Relaxed structures: ScInAlN3

Biaxial strain was applied to ScInAlN3 in the (10-10) plane. Positive strain is tensile. The atoms and the rest of the lattice relaxed, so that the only stress is the imposed one.

ScInAlN3 (P3m1), -0.75% biaxial strain in the (10-10) plane, relaxed in LDA (VASP):
{"group": "Cm", "cell": {"a": 5.393, "b": 3.076, "c": 7.496, "beta": 90.18}, "sites": [["Al", "2a", 0.3328, 0, 0.329], ["In", "2a", 0.1658, 0.5, 0.6624], ["N", "2a", 0.1685, 0.5, 0.1807], ["N", "2a", 0.3335, 0, 0.8441], ["N", "2a", 0.4979, 0.5, 0.4729], ["Sc", "2a", 0.0015, 0, 0.0109]]}

ScInAlN3 (P3m1), -1.5% biaxial strain in the (10-10) plane, relaxed in LDA (VASP):
{"group": "Cm", "cell": {"a": 5.42, "b": 3.053, "c": 7.44, "beta": 90.34}, "sites": [["Al", "2a", 0.3321, 0, 0.329], ["In", "2a", 0.1649, 0.5, 0.6624], ["N", "2a", 0.1704, 0.5, 0.1807], ["N", "2a", 0.3337, 0, 0.8441], ["N", "2a", 0.496, 0.5, 0.4729], ["Sc", "2a", 0.0029, 0, 0.0109]]}

ScInAlN3 (P3m1), -2.25% biaxial strain in the (10-10) plane, relaxed in LDA (VASP):
{"group": "Cm", "cell": {"a": 5.451, "b": 3.03, "c": 7.383, "beta": 90.53}, "sites": [["Al", "2a", 0.3308, 0, 0.3292], ["In", "2a", 0.164, 0.5, 0.6625], ["N", "2a", 0.1726, 0.5, 0.1805], ["N", "2a", 0.3341, 0, 0.844], ["N", "2a", 0.4943, 0.5, 0.4727], ["Sc", "2a", 0.0042, 0, 0.0111]]}

ScInAlN3 (P3m1), -2.25% biaxial strain in the (10-10) plane, other dimensions held, relaxed in LDA (VASP):
{"group": "Cm", "cell": {"a": 5.368, "b": 3.03, "c": 7.383, "beta": 90.0}, "sites": [["Al", "2a", 0.3323, 0, 0.3289], ["In", "2a", 0.1652, 0.5, 0.6621], ["N", "2a", 0.1696, 0.5, 0.1812], ["N", "2a", 0.334, 0, 0.8441], ["N", "2a", 0.4964, 0.5, 0.4726], ["Sc", "2a", 0.0025, 0, 0.0111]]}
